Relaxed structures: Au

In pure Au, one Au atom in 27 was replaced by Zr or Rh. All runs used one cell of 27 atoms, in which the atoms and the lattice relaxed.

Zr substituting for Au in Au (Fm-3m), 1 in 27, relaxed in r2SCAN:
{"group": "Fm-3m", "cell": {"a": 12.407}, "sites": [["Au", "24e", 0, 0, 0.3343], ["Au", "32f", 0.1667, 0.1667, 0.3333], ["Au", "48h", 0, 0.1656, 0.1656], ["Zr", "4a", 0, 0, 0]]}

Zr substituting for Au in Au (Fm-3m), 1 in 27, relaxed in PBEsol:
{"group": "Fm-3m", "cell": {"a": 12.282}, "sites": [["Au", "24e", 0, 0, 0.3341], ["Au", "32f", 0.1667, 0.1667, 0.3333], ["Au", "48h", 0, 0.1659, 0.1659], ["Zr", "4a", 0, 0, 0]]}

Zr substituting for Au in Au (Fm-3m), 1 in 27, relaxed in r2SCAN+SOC:
{"group": "Fm-3m", "cell": {"a": 12.367}, "sites": [["Au", "24e", 0, 0, 0.3342], ["Au", "32f", 0.1667, 0.1667, 0.3333], ["Au", "48h", 0, 0.1657, 0.1657], ["Zr", "4a", 0, 0, 0]]}

Zr substituting for Au in Au (Fm-3m), 1 in 27, relaxed in HSE06:
{"group": "Fm-3m", "cell": {"a": 12.411}, "sites": [["Au", "24e", 0, 0, 0.334], ["Au", "32f", 0.1666, 0.1666, 0.3334], ["Au", "48h", 0, 0.1656, 0.1656], ["Zr", "4a", 0, 0, 0]]}

Zr substituting for Au in Au (Fm-3m), 1 in 27, relaxed in HSEsol:
{"group": "Fm-3m", "cell": {"a": 12.272}, "sites": [["Au", "24e", 0, 0, 0.334], ["Au", "32f", 0.1666, 0.1666, 0.3334], ["Au", "48h", 0, 0.1659, 0.1659], ["Zr", "4a", 0, 0, 0]]}

Rh substituting for Au in Au (Fm-3m), 1 in 27, relaxed in r2SCAN:
{"group": "Fm-3m", "cell": {"a": 12.339}, "sites": [["Au", "24e", 0, 0, 0.3335], ["Au", "32f", 0.1667, 0.1667, 0.3333], ["Au", "48h", 0, 0.1651, 0.1651], ["Rh", "4a", 0, 0, 0]]}

Rh substituting for Au in Au (Fm-3m), 1 in 27, relaxed in PBEsol:
{"group": "Fm-3m", "cell": {"a": 12.214}, "sites": [["Au", "24e", 0, 0, 0.3335], ["Au", "32f", 0.1667, 0.1667, 0.3333], ["Au", "48h", 0, 0.1653, 0.1653], ["Rh", "4a", 0, 0, 0]]}

Rh substituting for Au in Au (Fm-3m), 1 in 27, relaxed in r2SCAN+SOC:
{"group": "Fm-3m", "cell": {"a": 12.298}, "sites": [["Au", "24e", 0, 0, 0.3335], ["Au", "32f", 0.1667, 0.1667, 0.3333], ["Au", "48h", 0, 0.1653, 0.1653], ["Rh", "4a", 0, 0, 0]]}

Rh substituting for Au in Au (Fm-3m), 1 in 27, relaxed in HSE06:
{"group": "Fm-3m", "cell": {"a": 12.343}, "sites": [["Au", "24e", 0, 0, 0.3335], ["Au", "32f", 0.1667, 0.1667, 0.3333], ["Au", "48h", 0, 0.1651, 0.1651], ["Rh", "4a", 0, 0, 0]]}

Rh substituting for Au in Au (Fm-3m), 1 in 27, relaxed in HSEsol:
{"group": "Fm-3m", "cell": {"a": 12.201}, "sites": [["Au", "24e", 0, 0, 0.3335], ["Au", "32f", 0.1667, 0.1667, 0.3333], ["Au", "48h", 0, 0.1653, 0.1653], ["Rh", "4a", 0, 0, 0]]}
